Monoclinic PbSi3C3Sn from first principles

This crystal was derived from GeSi3C3Sn (Cm; itself made from SiC by substitution) by replacing Ge by Pb.

Method
Structure relaxed by PBEsol in the program VASP. Relaxed separately: the machine-learned potential PET-OMat-S.

Computing times, on virtual CPUs of a shared server
Method | k-points | One run
PBEsol (VASP) | 11×7×11 | 4.2 min on 2 CPUs
rSCAN (VASP) | 11×7×11 | 6.9 min on 2 CPUs
PET-OMat-S | n/a | under 1 s on 1 CPU
One run is the wall time to compute the 8-atom cell from scratch, at fixed geometry with those k-points, plus any analysis of its bands, orbitals and charges, which differs between methods.

An atom moved by 1.0 Å as the cell relaxed, so its bonds may not be those that it was built with. The cell's proportions changed by 44% as it relaxed. A machine-learned potential finds that this structure, once disturbed, distorts and gains at least 54 meV per atom. The density of states is a broadened average over interpolated bands, and can be 20% or more from the value at the Fermi level itself. The formation energy's elemental references include diamond-cubic C.

Structure
The crystal is monoclinic, Cm (No. 8), with a = 15.449 Å, b = 3.154 Å, c = 5.309 Å, β = 109.1°. Its sites are C 2a (0.5289, 0, 0.863), 2a (0.3594, 0, 0.007), 2a (0.0386, 0, 0.361); Si 2a (0.0547, 0, 0.727), 2a (0.1693, 0, 0.462), 2a (0.4889, 0, 0.162); Pb 2a (0.8590, 0, 0.640); Sn 2a (0.7514, 0, 0.027).

Properties
Formation energy (eV/atom): PBEsol gives 0.568, PET-OMat-S gives 0.568
Volume per atom (Å³): PBEsol gives 15.28, PET-OMat-S gives 16.15
Density of states at E_F (states/eV per atom): PBEsol gives 0.24

It has no band gap in PBEsol.

Stability
At 0 K, PET-OMat-S finds almost no stiffness against one strain. In PBEsol it is unstable against its elements.